Relaxed structures: Ta2N3

In Ta2N3, every N atom was replaced by C, P or As. Each began in the structure of Ta2N3, and the atoms and the lattice relaxed within its symmetry.

Ta2C3 (Pnma), held on the lattice of Ta2N3, relaxed in PBEsol (VASP):
{"group": "Pnma", "cell": {"a": 8.17, "b": 2.976, "c": 8.094}, "sites": [["C", "4c", 0.0494, 0.75, 0.8675], ["C", "4c", 0.1366, 0.25, 0.4291], ["C", "4c", 0.2231, 0.75, 0.2163], ["Ta", "4c", 0.0223, 0.25, 0.6761], ["Ta", "4c", 0.1852, 0.25, 0.9993]]}
